Relaxed structures: Pb2CdAs2

Shear strain was applied to Pb2CdAs2 between [100] and [001]. The strain is the decrease of the right angle between them, in hundredths of a radian. Indices refer to the conventional cell of the ordered crystal (Cmc21). Only the atoms relaxed in the strained cells.

Pb2CdAs2 (Cmc21), +1.5% shear strain between [100] and [001], relaxed in PBE (GPAW):
{"group": "Cc", "cell": {"a": 4.442, "b": 16.521, "c": 7.789, "beta": 90.86}, "sites": [["As", "4a", 0.0001, 0.0505, 0.5534], ["As", "4a", 0.4997, 0.1934, 0.9666], ["Cd", "4a", 0.4987, 0.3981, 0.3899], ["Pb", "4a", 0.005, 0.4512, 0.7107], ["Pb", "4a", 0.4965, 0.1898, 0.5838]]}

Pb2CdAs2 (Cmc21), +3% shear strain between [100] and [001], relaxed in PBE (GPAW):
{"group": "Cc", "cell": {"a": 4.442, "b": 16.521, "c": 7.79, "beta": 91.72}, "sites": [["As", "4a", 0.0003, 0.0501, 0.4459], ["As", "4a", 0.0004, 0.3064, 0.5339], ["Cd", "4a", 0.0024, 0.1021, 0.11], ["Pb", "4a", 0.0067, 0.3104, 0.9166], ["Pb", "4a", 0.4902, 0.0492, 0.7892]]}

Pb2CdAs2 (Cmc21), +4.5% shear strain between [100] and [001], relaxed in PBE (GPAW):
{"group": "Cc", "cell": {"a": 4.443, "b": 16.521, "c": 7.791, "beta": 92.58}, "sites": [["As", "4a", 0.4992, 0.1939, 0.9652], ["As", "4a", 0.5, 0.4504, 0.0553], ["Cd", "4a", 0.4961, 0.3977, 0.3902], ["Pb", "4a", 0.0149, 0.4502, 0.7111], ["Pb", "4a", 0.4898, 0.1892, 0.5827]]}
